Relaxed structures: CdZnAsBr

In CdZnAsBr, every Cd atom was replaced by Mg, Ca, Co or Hg. Each began in the structure of CdZnAsBr, and the atoms and the lattice relaxed within its symmetry.

CdZnAsBr (R3m), unstable to distortion according to a learned potential, relaxed in PBEsol (VASP):
{"group": "R3m", "cell": {"a": 4.39, "c": 20.282}, "sites": [["As", "3a", 0, 0, 0.8698], ["Br", "3a", 0, 0, 0.3714], ["Cd", "3a", 0, 0, 0.524], ["Zn", "3a", 0, 0, 0.9848]]}

HgZnAsBr (R3m), unstable to distortion according to a learned potential, relaxed in PBEsol (VASP):
{"group": "R3m", "cell": {"a": 4.398, "c": 20.731}, "sites": [["As", "3a", 0, 0, 0.87], ["Br", "3a", 0, 0, 0.3669], ["Hg", "3a", 0, 0, 0.5291], ["Zn", "3a", 0, 0, 0.984]]}

HgZnAsBr (R3m), held on the lattice of CdZnAsBr, relaxed in PBEsol (VASP):
{"group": "R3m", "cell": {"a": 4.388, "c": 20.287}, "sites": [["As", "3a", 0, 0, 0.1313], ["Br", "3a", 0, 0, 0.6321], ["Hg", "3a", 0, 0, 0.4714], ["Zn", "3a", 0, 0, 0.0151]]}
